Computed properties of Co3Pd2 (P-6m2)

The starting structure is that of Co (P6_3/mmc), with 2/5 of the Co replaced by Pd in one ordered arrangement.

Structure relaxed by PBEsol in our DFT code. Also run on that structure: r2SCAN (Quantum ESPRESSO) and the hybrid HSE06 (our DFT code). Relaxed separately: the machine-learned potential MACE-MPA-0.

Computing times, on virtual CPUs of a shared Intel Xeon server
Method | k-points | One run
PBEsol (our DFT code) | 13×13×2 | 2.5 min on 1 CPU
r2SCAN (Quantum ESPRESSO) | 13×13×2 | not given
HSE06 (our DFT code) | 12×12×2 | 93 s on 16 CPUs
HSE03 (our DFT code) | 12×12×2 | 98 s on 16 CPUs
MACE-MPA-0 | n/a | under 1 s on 1 CPU
PBEsol+DMFT (w2dynamics) | 20×20×2 | not given
One run is the wall time to compute the 10-atom cell from scratch, at fixed geometry with those k-points, plus any analysis of its bands, orbitals and charges, which differs between methods. DMFT's k-points and times are for primitive cells, which can have fewer atoms, and one run covers its bands and all the iterations of its loop.

HSE06 tends to make a metal's bands too wide and its moments too large, so a GGA is often nearer to measurement. The density of states is a broadened average over interpolated bands, and can be 20% or more from the value at the Fermi level itself. Bulk Co3Pd2 was computed with parallel spins. At its relaxed geometry under PBEsol, the lower of two antiparallel starts ends within 15 meV per magnetic atom, so the true order is left open.

The crystal is hexagonal (P-6m2). Its primitive cell in POSCAR format:
Co3Pd2
1.0
2.6122 0 0
-1.3061 2.2622 0
0 0 20.7952
Co Pd
6 4
Direct
0.3333 0.6667 0.6829
0.6667 0.3333 0
0.3333 0.6667 0.3171
0.6667 0.3333 0.4075
0.3333 0.6667 0.5
0.6667 0.3333 0.5925
0.6667 0.3333 0.7845
0.3333 0.6667 0.8994
0.3333 0.6667 0.1006
0.6667 0.3333 0.2155

At 0 K, PBEsol finds no imaginary vibration at the zone centre. In PBEsol it is unstable against its elements.

Formation energy (eV/atom): PBEsol gives 0.088, MACE-MPA-0 gives 0.076
Bulk modulus (GPa): PBEsol gives 218, MACE-MPA-0 gives 179
Density of states within 0.4 eV of E_F (states/eV per atom): PBEsol gives 1.08, r2SCAN gives 0.87, HSE06 gives 0.45
Shear modulus (GPa): PBEsol gives 83, MACE-MPA-0 gives 68

Local-orbital PBEsol in the program CP2K has no result, as it didn't converge within the allowed steps.